Relaxed structures: ScCuHfS4

In ScCuHfS4, one S atom in 16 (next to 1 Cu, 1 Hf and 2 Sc) was replaced by P, Cl or As. All runs used one cell of 28 atoms, in which the atoms and the lattice relaxed.

ScCuHfS4 (Imma), relaxed in r2SCAN+D3(BJ):
{"group": "Imma", "cell": {"a": 7.305, "b": 7.31, "c": 10.338}, "sites": [["Cu", "4e", 0, 0.25, 0.3706], ["Hf", "4a", 0, 0, 0], ["S", "8h", 0, 0.0054, 0.7559], ["S", "8i", 0.2431, 0.25, 0.9995], ["Sc", "4d", 0.25, 0.25, 0.75]]}

P substituting for S (next to 1 Cu, 1 Hf and 2 Sc) in ScCuHfS4 (Imma), 1 in 16, relaxed in r2SCAN:
28
Lattice="-7.3296 0 0.014 0 -7.3409 0 -0.0198 0 10.447" pbc="T T T"
Sc -7.323 -3.667 0.023
Sc -7.323 -0.003 0.023
P -5.49 -1.835 0.069
S -1.802 -1.835 0.08
Cu -3.653 -5.506 1.264
S -3.665 -3.623 2.64
S -0.022 -3.625 2.608
Hf -5.529 -1.835 2.59
Hf -1.849 -1.835 2.629
S -3.665 -0.048 2.64
S -0.022 -0.046 2.608
Cu -0.021 -5.506 3.975
Sc -3.683 -3.668 5.222
S -5.461 -1.835 5.174
S -1.882 -1.835 5.159
Sc -3.683 -0.003 5.222
S -5.476 -5.506 5.309
S -1.888 -5.506 5.302
Cu -7.326 -1.835 6.492
S -3.674 -7.282 7.818
Hf -5.511 -5.506 7.845
Hf -1.837 -5.506 7.836
S -3.674 -3.729 7.818
S -7.342 -7.285 7.859
S -7.342 -3.726 7.859
Cu -3.701 -1.835 9.211
S -5.538 -5.506 10.377
S -1.818 -5.506 10.373

P substituting for S (next to 1 Cu, 1 Hf and 2 Sc) in ScCuHfS4 (Imma), 1 in 16, relaxed in PBEsol:
28
Lattice="-7.2426 0 0.0183 0 -7.2556 0 -0.0259 0 10.3391" pbc="T T T"
Sc 0.001 -3.628 0.009
Sc 0.001 0 0.009
P -5.405 -1.814 0.064
S -1.792 -1.814 0.069
Cu -3.61 -5.442 1.263
S -3.628 -3.596 2.606
S -0.026 -3.6 2.583
Hf -5.469 -1.814 2.587
Hf -1.829 -1.814 2.604
S -3.628 -0.032 2.606
S -0.026 -0.028 2.583
Cu -0.024 -5.442 3.925
S -5.412 -1.814 5.137
S -1.854 -1.814 5.118
S -5.426 -5.442 5.246
S -1.857 -5.442 5.237
Sc -3.64 -3.628 5.169
Sc -3.64 0 5.169
Cu -7.247 -1.814 6.44
S -3.634 -7.214 7.743
S -3.634 -3.669 7.743
S -7.257 -7.221 7.784
Hf -5.449 -5.442 7.764
Hf -1.819 -5.442 7.752
S -7.257 -3.662 7.784
Cu -3.652 -1.814 9.088
S -5.468 -5.442 10.285
S -1.81 -5.442 10.281

P substituting for S (next to 1 Cu, 1 Hf and 2 Sc) in ScCuHfS4 (Imma), 1 in 16, relaxed in r2SCAN+D3(BJ):
28
Lattice="-7.2918 0 0.015 0 -7.2966 0 -0.0212 0 10.395" pbc="T T T"
Sc -7.284 -3.645 0.024
Sc -7.284 -0.004 0.024
P -5.454 -1.824 0.068
S -1.798 -1.824 0.075
Cu -3.634 -5.472 1.262
S -3.647 -3.608 2.626
S -0.023 -3.61 2.595
Hf -5.5 -1.824 2.581
Hf -1.839 -1.824 2.615
S -3.647 -0.04 2.626
S -0.023 -0.038 2.595
Cu -0.022 -5.472 3.952
S -1.869 -1.824 5.138
Sc -3.665 -3.646 5.196
S -5.439 -1.824 5.154
Sc -3.665 -0.002 5.196
S -5.453 -5.472 5.279
S -1.874 -5.472 5.272
Cu -7.291 -1.824 6.462
S -7.306 -7.25 7.821
S -3.656 -7.246 7.78
Hf -5.485 -5.472 7.806
Hf -1.83 -5.472 7.798
S -7.306 -3.695 7.821
S -3.656 -3.699 7.78
Cu -3.681 -1.824 9.154
S -5.507 -5.472 10.331
S -1.813 -5.472 10.327

Cl substituting for S (next to 1 Cu, 1 Hf and 2 Sc) in ScCuHfS4 (Imma), 1 in 16, relaxed in r2SCAN:
28
Lattice="-7.3115 0 -0.0132 0 -7.3741 0 0.0188 0 10.417" pbc="T T T"
Sc -0.064 -7.309 0.005
Sc -0.064 -3.753 0.005
Cl -5.529 -1.844 0.062
S -1.76 -1.844 0.074
Cu -3.696 -5.531 1.285
S -3.683 -3.622 2.601
S 0.004 -3.63 2.584
Hf -1.837 -1.844 2.621
S -3.683 -0.065 2.601
S 0.004 -0.057 2.584
Hf -5.491 -1.844 2.76
Cu -7.282 -5.531 3.907
S -1.865 -1.844 5.14
Sc -3.634 -7.352 5.199
Sc -3.634 -3.709 5.199
S -5.447 -1.844 5.191
S -5.438 -5.531 5.271
S -1.84 -5.531 5.255
Cu -0.031 -1.844 6.509
S -3.647 -7.307 7.782
S 0.008 -7.33 7.847
Hf -5.488 -5.531 7.798
Hf -1.811 -5.531 7.778
S -3.647 -3.754 7.782
S 0.008 -3.731 7.847
Cu -3.286 -1.844 8.885
S -1.819 -5.531 10.349
S -5.528 -5.531 10.351

Cl substituting for S (next to 1 Cu, 1 Hf and 2 Sc) in ScCuHfS4 (Imma), 1 in 16, relaxed in PBEsol:
28
Lattice="-7.2274 0 -0.0209 0 -7.3022 0 0.0296 0 10.2988" pbc="T T T"
Cl -5.441 -1.826 0.034
S -1.746 -1.826 0.058
Cu -3.652 -5.477 1.273
S -7.214 -3.608 2.534
S -7.214 -0.044 2.534
S -3.632 -3.602 2.561
Hf -1.805 -1.826 2.587
S -3.632 -0.05 2.561
Hf -5.416 -1.826 2.716
Cu -7.188 -5.477 3.842
Sc -3.584 -7.282 5.137
Sc -3.584 -3.672 5.137
S -5.382 -1.826 5.139
S -1.828 -1.826 5.092
S -5.375 -5.477 5.189
S -1.802 -5.477 5.18
Cu -0.021 -1.826 6.439
S -3.601 -7.251 7.697
S 0.013 -7.272 7.749
Hf -5.417 -5.477 7.7
Hf -1.787 -5.477 7.689
S -3.601 -3.703 7.697
S 0.013 -3.681 7.749
Cu -3.322 -1.826 8.841
S -5.444 -5.477 10.238
S -1.794 -5.477 10.239
Sc -0.029 -7.239 10.297
Sc -0.029 -3.714 10.297

Cl substituting for S (next to 1 Cu, 1 Hf and 2 Sc) in ScCuHfS4 (Imma), 1 in 16, relaxed in r2SCAN+D3(BJ):
28
Lattice="-7.271 0 -0.0178 0 -7.3336 0 0.0253 0 10.3585" pbc="T T T"
Sc -0.06 -7.27 0.002
Sc -0.06 -3.73 0.002
Cl -5.481 -1.833 0.043
S -1.754 -1.833 0.067
Cu -3.675 -5.5 1.279
S -7.261 -3.616 2.551
S -3.658 -3.609 2.581
Hf -1.821 -1.833 2.604
S -7.261 -0.051 2.551
S -3.658 -0.058 2.581
Hf -5.455 -1.833 2.737
Cu -7.237 -5.5 3.874
S -1.847 -1.833 5.115
Sc -3.609 -7.313 5.168
S -5.407 -5.5 5.23
S -1.821 -5.5 5.219
Sc -3.609 -3.688 5.168
S -5.416 -1.833 5.162
Cu -0.025 -1.833 6.474
S -3.625 -7.274 7.74
Hf -5.453 -5.5 7.749
Hf -1.799 -5.5 7.734
S -3.625 -3.726 7.74
S 0.012 -7.297 7.8
S 0.012 -3.703 7.8
Cu -3.309 -1.833 8.868
S -5.485 -5.5 10.294
S -1.805 -5.5 10.295

As substituting for S (next to 1 Cu, 1 Hf and 2 Sc) in ScCuHfS4 (Imma), 1 in 16, relaxed in r2SCAN:
28
Lattice="-7.3433 0 0.0132 0 -7.3556 0 -0.0187 0 10.4647" pbc="T T T"
Sc -0.023 -7.333 0.017
Sc -0.023 -3.7 0.017
As -5.462 -1.839 0.031
S -1.792 -1.839 0.09
Cu -3.678 -5.517 1.275
S -3.678 -3.626 2.65
S -0.028 -3.629 2.619
Hf -5.551 -1.839 2.644
Hf -1.861 -1.839 2.646
S -3.678 -0.052 2.65
S -0.028 -0.049 2.619
Cu -0.02 -5.517 3.985
Sc -3.688 -7.353 5.229
Sc -3.688 -3.68 5.229
S -5.469 -1.839 5.203
S -1.888 -1.839 5.171
S -5.486 -5.517 5.32
S -1.891 -5.517 5.306
Cu -7.348 -1.839 6.513
S -3.677 -7.286 7.818
Hf -1.838 -5.517 7.837
S -3.677 -3.747 7.818
S -0.014 -7.296 7.862
Hf -5.526 -5.517 7.856
S -0.014 -3.737 7.862
Cu -3.587 -1.839 9.14
S -5.558 -5.517 10.394
S -1.846 -5.517 10.385

As substituting for S (next to 1 Cu, 1 Hf and 2 Sc) in ScCuHfS4 (Imma), 1 in 16, relaxed in PBEsol:
28
Lattice="-7.2677 0 0.0165 0 -7.2544 0 -0.0234 0 10.3642" pbc="T T T"
Sc -0.037 -7.232 0.016
Sc -0.037 -3.65 0.016
As -5.379 -1.814 0.027
S -1.789 -1.814 0.086
Cu -3.641 -5.441 1.27
S -3.649 -3.594 2.617
S -0.032 -3.596 2.593
Hf -5.5 -1.814 2.647
Hf -1.844 -1.814 2.623
S -3.649 -0.034 2.617
S -0.032 -0.031 2.593
Cu -0.018 -5.441 3.938
S -1.862 -1.814 5.134
Sc -3.648 -7.25 5.178
S -1.858 -5.441 5.244
Sc -3.648 -3.632 5.178
S -5.423 -1.814 5.172
S -5.443 -5.441 5.262
Cu -7.279 -1.814 6.462
S -3.643 -7.2 7.747
S -3.643 -3.681 7.747
S -7.282 -7.219 7.808
Hf -5.47 -5.441 7.778
Hf -1.82 -5.441 7.758
S -7.282 -3.662 7.808
Cu -3.54 -1.814 9.025
S -5.496 -5.441 10.31
S -1.843 -5.441 10.296

As substituting for S (next to 1 Cu, 1 Hf and 2 Sc) in ScCuHfS4 (Imma), 1 in 16, relaxed in r2SCAN+D3(BJ):
28
Lattice="-7.3056 0 0.0131 0 -7.3117 0 -0.0185 0 10.4123" pbc="T T T"
Sc -0.023 -7.289 0.017
Sc -0.023 -3.679 0.017
As -5.429 -1.828 0.028
S -1.787 -1.828 0.085
Cu -3.66 -5.484 1.274
S -3.66 -3.612 2.635
S -0.028 -3.615 2.606
Hf -5.522 -1.828 2.634
Hf -1.851 -1.828 2.632
S -3.66 -0.044 2.635
S -0.028 -0.041 2.606
Cu -0.019 -5.484 3.96
Sc -3.669 -7.309 5.203
Sc -3.669 -3.659 5.203
S -5.446 -1.828 5.182
S -1.875 -1.828 5.15
S -5.463 -5.484 5.288
S -1.877 -5.484 5.275
Cu -7.313 -1.828 6.484
S -0.014 -7.261 7.823
S -3.659 -7.249 7.779
Hf -5.497 -5.484 7.816
Hf -1.827 -5.484 7.798
S -3.659 -3.718 7.779
S -0.014 -3.707 7.823
Cu -3.565 -1.828 9.086
S -5.525 -5.484 10.347
S -1.841 -5.484 10.337
